Relaxed structures: InAlO3

One point defect at a time was put into InAlO3: O vacancy (4-fold site); O interstitial; F interstitial. The perfect cell has 40 atoms. Its lattice was held, and the atoms relaxed.

A neutral O vacancy (4-fold site) in InAlO3 (R32), 40-atom cell, relaxed in PBE (Quantum ESPRESSO):
{"group": "C2", "cell": {"a": 10.983, "b": 10.467, "c": 7.586, "beta": 93.8}, "sites": [["Al", "4c", 0.1034, 0.5006, 0.3989], ["Al", "4c", 0.1122, 0.0106, 0.3865], ["Al", "4c", 0.1474, 0.7471, 0.1011], ["Al", "4c", 0.1502, 0.2512, 0.108], ["In", "4c", 0.1065, 0.4979, 0.889], ["In", "4c", 0.109, 0.0014, 0.8935], ["In", "4c", 0.1125, 0.7659, 0.5987], ["In", "4c", 0.1472, 0.247, 0.603], ["O", "2a", 0, 0.1663, 0], ["O", "2a", 0, 0.668, 0], ["O", "2b", 0, 0.3606, 0.5], ["O", "4c", 0.0659, 0.0551, 0.6292], ["O", "4c", 0.0686, 0.5672, 0.6343], ["O", "4c", 0.0841, 0.9135, 0.1746], ["O", "4c", 0.0858, 0.4156, 0.1693], ["O", "4c", 0.1664, 0.1694, 0.3313], ["O", "4c", 0.1678, 0.6622, 0.3268], ["O", "4c", 0.1794, 0.8174, 0.8602], ["O", "4c", 0.1826, 0.3148, 0.8653], ["O", "4c", 0.248, 0.92, 0.4942], ["O", "4c", 0.2494, 0.6133, 0.9944]]}

A neutral O interstitial in InAlO3 (R32), 40-atom cell, relaxed in PBE (Quantum ESPRESSO):
{"group": "C2", "cell": {"a": 10.983, "b": 10.467, "c": 7.586, "beta": 93.8}, "sites": [["Al", "4c", 0.1041, 0.9998, 0.3988], ["Al", "4c", 0.1043, 0.5028, 0.3968], ["Al", "4c", 0.1445, 0.2505, 0.1034], ["Al", "4c", 0.1632, 0.7584, 0.1215], ["In", "4c", 0.1068, 0.0019, 0.8916], ["In", "4c", 0.1103, 0.4994, 0.8906], ["In", "4c", 0.1403, 0.7509, 0.6183], ["In", "4c", 0.1407, 0.2493, 0.595], ["O", "2a", 0, 0.1685, 0], ["O", "2b", 0, 0.3663, 0.5], ["O", "2b", 0, 0.8634, 0.5], ["O", "4c", 0.0174, 0.6739, 0.0967], ["O", "4c", 0.0665, 0.0676, 0.6348], ["O", "4c", 0.0697, 0.566, 0.6321], ["O", "4c", 0.0836, 0.4168, 0.166], ["O", "4c", 0.0913, 0.9218, 0.1722], ["O", "4c", 0.1649, 0.1664, 0.327], ["O", "4c", 0.1739, 0.6686, 0.3459], ["O", "4c", 0.1747, 0.3156, 0.8561], ["O", "4c", 0.1862, 0.8214, 0.8736], ["O", "4c", 0.2494, 0.9193, 0.5056], ["O", "4c", 0.2497, 0.6165, 0.0024]]}

A neutral F interstitial in InAlO3 (R32), 40-atom cell, spin-polarized, relaxed in PBE (Quantum ESPRESSO):
41
Lattice="0 6.0433 4.5851 -5.2337 -3.0217 4.5851 5.2337 -3.0217 4.5851" pbc="T T T"
Al -0.147 -0.227 1.336
F 0.241 0.638 2.83
In 0.059 3.051 3.738
In -2.654 -1.525 3.803
In 2.609 -1.517 3.772
O -3.864 -3.038 4.641
O 1.386 -3.005 4.563
O -0.723 -1.758 4.58
O 4.511 -1.817 4.644
O 2.011 0.299 4.613
O -1.197 1.584 4.608
In 0.037 0.049 5.32
Al -0.003 -2.978 5.997
Al -2.601 1.542 6.001
Al 2.638 1.525 6.033
O -3.803 -0.964 6.686
O 3.317 -3.099 6.803
O 0.894 -1.497 6.845
O 0.831 4.377 6.779
O 0.796 -4.514 6.9
O -1.697 -2.982 6.915
O 3.539 -0.017 6.86
O -1.653 0.085 6.885
O 0.917 1.525 6.877
O -1.762 3.012 6.904
O 3.498 3.023 6.892
Al 2.626 -1.523 7.722
Al -0.018 3.014 7.74
Al -2.439 -1.452 7.818
In 0.058 0.061 8.313
O 1.929 -2.692 9.123
O 1.917 -0.277 9.141
O 4.438 1.76 9.109
O -1.131 -1.428 9.187
O -3.292 -0.286 9.198
O -0.71 1.82 9.176
In 0.003 -2.996 9.899
In -2.603 1.519 9.99
In 2.522 1.493 9.983
O 0.887 -1.406 11.448
Al -0.012 0.02 12.314
